Relaxed structures: LaSn3

In LaSn3, every Sn atom was replaced by In or Pb. Each began in the structure of LaSn3, and the atoms and the lattice relaxed within its symmetry.

LaIn3 (Pm-3m), relaxed in PBEsol (SIESTA):
{"group": "Pm-3m", "cell": {"a": 4.719}, "sites": [["In", "3c", 0, 0.5, 0.5], ["La", "1a", 0, 0, 0]]}

LaPb3 (Pm-3m), relaxed in PBEsol (SIESTA):
{"group": "Pm-3m", "cell": {"a": 4.913}, "sites": [["La", "1a", 0, 0, 0], ["Pb", "3c", 0, 0.5, 0.5]]}

LaPb3 (Pm-3m), held on the lattice of LaSn3, relaxed in PBE (VASP):
{"group": "Pm-3m", "cell": {"a": 4.815}, "sites": [["La", "1a", 0, 0, 0], ["Pb", "3c", 0, 0.5, 0.5]]}

LaPb3 (Pm-3m), held on the lattice of LaSn3, relaxed in PBEsol (SIESTA):
{"group": "Pm-3m", "cell": {"a": 4.764}, "sites": [["La", "1a", 0, 0, 0], ["Pb", "3c", 0, 0.5, 0.5]]}
